Crystal record: Co3Al2C (P4332)

The starting structure is that of Li2Pt3B (P4332), with Pt replaced by Co, Li replaced by Al, and B replaced by C.

Method
VASP relaxed the atoms and the lattice in PBE, with PBE PAW potentials (C, Al, Co), a 520 eV cutoff, Gaussian smearing of 0.1 eV and 4×4×4 k-points along the computed cell's own vectors. The spins are collinear and spin–orbit coupling is left out, so no moment has an orbital part. An atom's moment is the part within a sphere round it, so the atoms' moments needn't add up to the cell's.

Computing times, on virtual CPUs of a shared Intel Xeon server
Method | k-points | Work | Runs | Total CPU time
PBE (VASP) | 4×4×4 | 1 cell of 24 atoms, relaxed | 4 | 1.7 h
A total includes any relaxation, mostly from another method's geometry, and further runs for band edges, spin states, other properties or references, whose cells and meshes can differ.

The PBE formation energy is against the pure elements, each relaxed by the same method, and has no fitted corrections. In a test on known compounds, such values lay typically 0.05 eV per atom from measured enthalpies, and over 0.18 in one case of ten. It doesn't show whether the crystal is stable against other compounds.

Results
Net spin moment of the 24-atom cell: PBE gives 0.00 μB
Formation energy: PBE gives −0.167 eV/atom
Volume: PBE gives 10.36 Å³ per atom

In PBE the state given has no atom with a moment of 0.1 μB or more, and no gap or one of under 0.1 eV. Its spins started with sizes of 2.5 μB on Co. The crystal was first relaxed from a start with parallel spins, and two other patterns of signs were then tried at that geometry. Both ended with much the same moments as the first. An order that wasn't tried may lie lower. The relaxation kept the symmetry of the atoms and their starting spins. Any distortions of under 0.02 Å were then averaged out.

Structure
The crystal is cubic, P4332 (No. 212), with a = 6.289 Å. These and the sites are of the conventional cell, and the computed one has 24 atoms.

Element | Site | Position | Spin moment in PBE (μB)
C | 4b | 0.1250, 0.8750, 0.3750 | 0.00
Al | 8c | 0.2975, 0.2975, 0.2975 | 0.00
Co | 12d | 0.0587, 0.6250, 0.1913 | 0.00